Crystal record: Al4PNSb2 (I-42m)

This crystal was derived from In4PAsSb2 (P-4m2; itself made from InAs by substitution) by rearranging the As and Sb atoms into a pattern of space group I-42m, then replacing In by Al, then replacing As by N.

The geometry is from r2SCAN (VASP, 520 eV cutoff) under symmetry constraints. Single-point runs followed with TASK (VASP). Values from PBEsol (VASP) and the machine-learned potential MACE-MPA-0 follow a separate relaxation.

Computing times, on virtual CPUs of a shared Intel Xeon server
Method | k-points | One run
r2SCAN (VASP) | 5×5×5 | 3.9 min on 2 CPUs
PBEsol (VASP) | 5×5×5 | 4.3 min on 1 CPU
SCAN (VASP) | 5×5×5 | 10 min on 1 CPU
TASK (VASP) | 5×5×5 | 5.9 min on 1 CPU
HSE06 (VASP) | 6×6×6 | 37 min on 16 CPUs
MACE-MPA-0 | n/a | under 1 s on 1 CPU
One run is the wall time to compute the 16-atom cell from scratch, at fixed geometry with those k-points, plus any analysis of its bands, orbitals and charges, which differs between methods. HSE06 (VASP) takes its exact exchange from every second k-point along each axis.

The formation energy's elemental references include orthorhombic P. TASK is a meta-GGA for band gaps, whose exchange depends strongly on the kinetic energy density, with LDA correlation. The density of states is a broadened average over interpolated bands, and can be 20% or more from the value at the Fermi level itself.

Property | Method and value
Formation energy (eV/atom) | r2SCAN gives −0.447, PBEsol gives −0.342, MACE-MPA-0 gives −0.384
Volume per atom (Å³) | r2SCAN gives 20.90, PBEsol gives 20.78, MACE-MPA-0 gives 21.23
Bulk modulus (GPa) | MACE-MPA-0 gives 84
Density of states within 0.4 eV of E_F (states/eV per atom) | r2SCAN gives 0.10, PBEsol gives 0.14, TASK gives 0.06

It has no band gap in r2SCAN.

At 0 K, MACE-MPA-0 finds no imaginary vibration in a supercell of 64 atoms.

data_Al4PNSb2
_symmetry_space_group_name_H-M 'I-42m'
_symmetry_Int_Tables_number 121
_cell_length_a 5.529
_cell_length_b 5.529
_cell_length_c 21.877
_cell_angle_alpha 90
_cell_angle_beta 90
_cell_angle_gamma 90
loop_
_atom_site_label
_atom_site_fract_x
_atom_site_fract_y
_atom_site_fract_z
P1 0 0.5 0.25
Sb1 0 0.5 0
Al1 0.1959 0.1959 0.1893
Al2 0.2962 0.2962 0.4202
N1 0 0 0.133
Sb2 0 0 0.3627